Relaxed structures: Hf3Zr2N5

In Hf3Zr2N5, one Hf atom in 9 (site 2 of 2) was replaced by Ti, Mo or Sn. All runs used one cell of 30 atoms, in which the atoms and the lattice relaxed.

Hf3Zr2N5 (C2/m), relaxed in PBEsol:
{"group": "C2/m", "cell": {"a": 5.529, "b": 3.198, "c": 13.207, "beta": 98.03}, "sites": [["Hf", "2a", 0, 0, 0], ["Hf", "4i", 0.2001, 0, 0.6001], ["N", "2d", 0, 0.5, 0.5], ["N", "4i", 0.1014, 0, 0.304], ["N", "4i", 0.1989, 0.5, 0.0969], ["Zr", "4i", 0.0997, 0.5, 0.7992]]}

Ti substituting for Hf (site 2 of 2) in Hf3Zr2N5 (C2/m), 1 in 9, relaxed in PBEsol:
30
Lattice="-0.0045 -5.517 -0.0001 -4.7711 2.7546 0.0001 1.5906 -0.9184 -13.0338" pbc="T T T"
N -1.593 -2.759 -11.772
N -3.183 -0.003 -11.772
N 0 0 -11.773
Zr -3.184 -1.845 -10.412
Zr 0.002 -1.837 -10.412
Zr -1.593 0.919 -10.408
N -0.002 -3.679 -9.053
N -1.591 -0.921 -9.053
N -3.181 1.836 -9.05
Hf -1.603 -2.766 -7.795
Hf -3.182 0.009 -7.795
Hf 0.01 -0.006 -7.795
N -3.184 -1.856 -6.492
N 0.011 -1.832 -6.492
N -1.601 0.925 -6.493
Hf -0.003 -3.678 -5.213
Hf -1.592 -0.921 -5.213
Ti -3.179 1.835 -5.198
N -1.608 -2.768 -3.988
N -3.182 0.015 -3.988
N 0.014 -0.008 -3.986
Zr -3.183 -1.851 -2.643
Zr 0.007 -1.835 -2.643
Zr -1.601 0.925 -2.643
N -0.003 -3.678 -1.282
N -1.592 -0.92 -1.282
N -3.18 1.836 -1.285
Hf -1.595 -2.761 -0.006
Hf -3.182 -0.001 -0.006
Hf 0.002 -0.001 -0.011

Mo substituting for Hf (site 2 of 2) in Hf3Zr2N5 (C2/m), 1 in 9, relaxed in PBEsol:
30
Lattice="-0.0016 -5.5187 -0.0001 -4.777 2.758 0.0002 1.5927 -0.9195 -13.0467" pbc="T T T"
N -1.59 -2.754 -11.784
N -3.188 -0.007 -11.784
N 0.002 -0.001 -11.786
Zr -3.185 -1.862 -10.424
Zr 0.018 -1.83 -10.424
Zr -1.607 0.928 -10.409
N 0.002 -3.681 -9.053
N -1.59 -0.922 -9.053
N -3.187 1.84 -9.051
Hf -1.619 -2.775 -7.802
Hf -3.185 0.029 -7.802
Hf 0.03 -0.017 -7.796
N -0.049 -1.867 -6.52
N -3.186 -1.785 -6.52
N -1.541 0.89 -6.524
Mo -3.182 1.837 -5.293
Hf -0.001 -3.677 -5.201
Hf -1.595 -0.921 -5.201
N -1.571 -2.748 -3.975
N -3.184 -0.026 -3.975
N -0.026 0.015 -3.974
Zr -3.186 -1.887 -2.629
Zr 0.04 -1.816 -2.629
Zr -1.637 0.945 -2.629
N -0.003 -3.68 -1.294
N -1.593 -0.918 -1.294
N -3.184 1.838 -1.262
Hf -1.607 -2.765 -0.009
Hf -3.187 0.013 -0.009
Hf -4.767 2.752 -0.024

Sn substituting for Hf (site 2 of 2) in Hf3Zr2N5 (C2/m), 1 in 9, relaxed in PBEsol:
30
Lattice="-0.001 -5.5626 0.0014 -4.8159 2.7804 -0.0027 1.5998 -0.9236 -13.1419" pbc="T T T"
Hf -0.004 -3.705 -13.139
Hf -1.61 -0.927 -13.141
N -1.613 -2.78 -11.87
N -3.216 0.004 -11.871
N -0.003 0.002 -11.869
Zr -0.008 -1.852 -10.503
Zr -3.217 -1.849 -10.504
Zr -1.609 0.929 -10.5
N -0.005 -3.705 -9.155
N -1.611 -0.925 -9.156
N -3.214 1.856 -9.182
Hf -1.625 -2.786 -7.944
Hf -3.216 0.018 -7.946
Hf 0.015 -0.009 -7.945
N -0.03 -1.869 -6.608
N -3.214 -1.822 -6.609
N -1.583 0.914 -6.613
Sn -3.212 1.854 -5.277
Hf -0.004 -3.708 -5.245
Hf -1.607 -0.925 -5.247
N -1.61 -2.781 -3.971
N -3.214 0.003 -3.972
N 0.005 -0.003 -3.968
Zr -3.21 -1.882 -2.584
Zr 0.024 -1.842 -2.583
Zr -1.633 0.943 -2.584
N 0 -3.708 -1.253
N -1.606 -0.929 -1.254
N -3.212 1.855 -1.231
Hf -0.001 0 -0.003
